Relaxed structures: GeSi3O8

Biaxial strain was applied to GeSi3O8 in the (001) plane. Positive strain is tensile. Indices refer to the conventional cell of the ordered crystal (C2). On the tetragonal axes of the simpler crystal in which Si and Ge aren't told apart, (001) is of the type {001}. The atoms and the rest of the lattice relaxed, so that the only stress is the imposed one.

GeSi3O8 (C2), relaxed in LDA (Quantum ESPRESSO):
{"group": "C2", "cell": {"a": 6.948, "b": 6.938, "c": 6.822, "beta": 90.22}, "sites": [["Ge", "2a", 0, 0.6864, 0], ["O", "4c", 0.0427, 0.821, 0.7909], ["O", "4c", 0.0588, 0.1858, 0.6866], ["O", "4c", 0.1768, 0.4511, 0.4353], ["O", "4c", 0.1961, 0.5406, 0.0523], ["Si", "2b", 0, 0.3158, 0.5], ["Si", "4c", 0.1852, 0.0005, 0.7471]]}

GeSi3O8 (C2), -0.8% biaxial strain in the (001) plane, relaxed in LDA (Quantum ESPRESSO):
{"group": "C2", "cell": {"a": 6.893, "b": 6.883, "c": 6.816, "beta": 90.18}, "sites": [["Ge", "2a", 0, 0.6841, 0], ["O", "4c", 0.0399, 0.8186, 0.7891], ["O", "4c", 0.0548, 0.1879, 0.6886], ["O", "4c", 0.1795, 0.4544, 0.4379], ["O", "4c", 0.1981, 0.5374, 0.0518], ["Si", "2b", 0, 0.3184, 0.5], ["Si", "4c", 0.1825, 0.0005, 0.7466]]}

GeSi3O8 (C2), +0.8% biaxial strain in the (001) plane, relaxed in LDA (Quantum ESPRESSO):
{"group": "C2", "cell": {"a": 7.004, "b": 6.994, "c": 6.832, "beta": 90.25}, "sites": [["Ge", "2a", 0, 0.6889, 0], ["O", "4c", 0.0457, 0.8236, 0.7927], ["O", "4c", 0.063, 0.1836, 0.6843], ["O", "4c", 0.1739, 0.4476, 0.4324], ["O", "4c", 0.1942, 0.5439, 0.053], ["Si", "2b", 0, 0.313, 0.5], ["Si", "4c", 0.188, 0.0004, 0.7475]]}

GeSi3O8 (C2), +1.6% biaxial strain in the (001) plane, relaxed in LDA (Quantum ESPRESSO):
{"group": "C2", "cell": {"a": 7.06, "b": 7.049, "c": 6.843, "beta": 90.29}, "sites": [["Ge", "2a", 0, 0.6916, 0], ["O", "4c", 0.0486, 0.8262, 0.7947], ["O", "4c", 0.0674, 0.1813, 0.6818], ["O", "4c", 0.1709, 0.444, 0.4292], ["O", "4c", 0.1922, 0.5474, 0.0538], ["Si", "2b", 0, 0.3101, 0.5], ["Si", "4c", 0.1909, 0.0003, 0.748]]}

GeSi3O8 (C2), +1.6% biaxial strain in the (001) plane, other dimensions held, relaxed in LDA (Quantum ESPRESSO):
{"group": "C2", "cell": {"a": 7.06, "b": 7.049, "c": 6.823, "beta": 90.22}, "sites": [["Ge", "2a", 0, 0.691, 0], ["O", "4c", 0.0483, 0.8259, 0.7942], ["O", "4c", 0.0667, 0.1816, 0.6825], ["O", "4c", 0.1712, 0.4445, 0.4299], ["O", "4c", 0.1925, 0.5469, 0.0532], ["Si", "2b", 0, 0.3104, 0.5], ["Si", "4c", 0.1904, 0.0004, 0.748]]}
